Relaxed structures: MgCu2SiSe4

A uniaxial stress strained MgCu2SiSe4 along [100]. Positive strain is tensile. The atoms and the rest of the lattice relaxed, so that the only stress is the imposed one.

MgCu2SiSe4 (Pmn21), -1.5% uniaxial strain along [100], relaxed in r2SCAN (VASP):
{"group": "Pmn2_1", "cell": {"a": 7.83, "b": 6.828, "c": 6.532}, "sites": [["Cu", "4b", 0.2466, 0.1762, 0.008], ["Mg", "2a", 0, 0.3485, 0.496], ["Se", "2a", 0, 0.3573, 0.8917], ["Se", "2a", 0, 0.6945, 0.3491], ["Se", "4b", 0.2333, 0.843, 0.8746], ["Si", "2a", 0, 0.6774, 0.9977]]}

MgCu2SiSe4 (Pmn21), -1.5% uniaxial strain along [100], relaxed in PBEsol (VASP):
{"group": "Pmn2_1", "cell": {"a": 7.82, "b": 6.777, "c": 6.499}, "sites": [["Cu", "4b", 0.2466, 0.1769, 0.0081], ["Mg", "2a", 0, 0.3491, 0.4956], ["Se", "2a", 0, 0.3533, 0.8938], ["Se", "2a", 0, 0.6993, 0.3516], ["Se", "4b", 0.2337, 0.8458, 0.8727], ["Si", "2a", 0, 0.6777, 0.9973]]}

MgCu2SiSe4 (Pmn21), -3% uniaxial strain along [100], relaxed in r2SCAN (VASP):
{"group": "Pmn2_1", "cell": {"a": 7.711, "b": 6.872, "c": 6.553}, "sites": [["Cu", "4b", 0.246, 0.175, 0.0095], ["Mg", "2a", 0, 0.3512, 0.4968], ["Se", "2a", 0, 0.3609, 0.8906], ["Se", "2a", 0, 0.6933, 0.3474], ["Se", "4b", 0.2351, 0.845, 0.8743], ["Si", "2a", 0, 0.6784, 0.9973]]}

MgCu2SiSe4 (Pmn21), -3% uniaxial strain along [100], relaxed in PBEsol (VASP):
{"group": "Pmn2_1", "cell": {"a": 7.701, "b": 6.822, "c": 6.521}, "sites": [["Cu", "4b", 0.246, 0.1761, 0.0097], ["Mg", "2a", 0, 0.3518, 0.4963], ["Se", "2a", 0, 0.3572, 0.8925], ["Se", "2a", 0, 0.6979, 0.3498], ["Se", "4b", 0.2355, 0.8482, 0.8725], ["Si", "2a", 0, 0.679, 0.9968]]}

MgCu2SiSe4 (Pmn21), -4.5% uniaxial strain along [100], relaxed in r2SCAN (VASP):
{"group": "Pmn2_1", "cell": {"a": 7.591, "b": 6.92, "c": 6.573}, "sites": [["Cu", "4b", 0.2452, 0.1725, 0.0105], ["Mg", "2a", 0, 0.3546, 0.4979], ["Se", "2a", 0, 0.3642, 0.8899], ["Se", "2a", 0, 0.6926, 0.346], ["Se", "4b", 0.2371, 0.8464, 0.874], ["Si", "2a", 0, 0.6792, 0.9971]]}

MgCu2SiSe4 (Pmn21), -4.5% uniaxial strain along [100], relaxed in PBEsol (VASP):
{"group": "Pmn2_1", "cell": {"a": 7.582, "b": 6.869, "c": 6.541}, "sites": [["Cu", "4b", 0.2449, 0.1748, 0.0112], ["Mg", "2a", 0, 0.3549, 0.497], ["Se", "2a", 0, 0.3612, 0.8914], ["Se", "2a", 0, 0.6969, 0.3481], ["Se", "4b", 0.2376, 0.8502, 0.8723], ["Si", "2a", 0, 0.6804, 0.9964]]}

MgCu2SiSe4 (Pmn21), -4.5% uniaxial strain along [100], other dimensions held, relaxed in r2SCAN (VASP):
{"group": "Pmn2_1", "cell": {"a": 7.591, "b": 6.783, "c": 6.512}, "sites": [["Cu", "4b", 0.2457, 0.1752, 0.0112], ["Mg", "2a", 0, 0.3525, 0.4976], ["Se", "2a", 0, 0.3602, 0.889], ["Se", "2a", 0, 0.6938, 0.3466], ["Se", "4b", 0.2368, 0.8465, 0.8736], ["Si", "2a", 0, 0.6788, 0.9969]]}

MgCu2SiSe4 (Pmn21), -4.5% uniaxial strain along [100], other dimensions held, relaxed in PBEsol (VASP):
{"group": "Pmn2_1", "cell": {"a": 7.582, "b": 6.731, "c": 6.478}, "sites": [["Cu", "4b", 0.2454, 0.1769, 0.012], ["Mg", "2a", 0, 0.3539, 0.4964], ["Se", "2a", 0, 0.3569, 0.89], ["Se", "2a", 0, 0.699, 0.3484], ["Se", "4b", 0.2374, 0.8496, 0.8724], ["Si", "2a", 0, 0.6794, 0.9962]]}
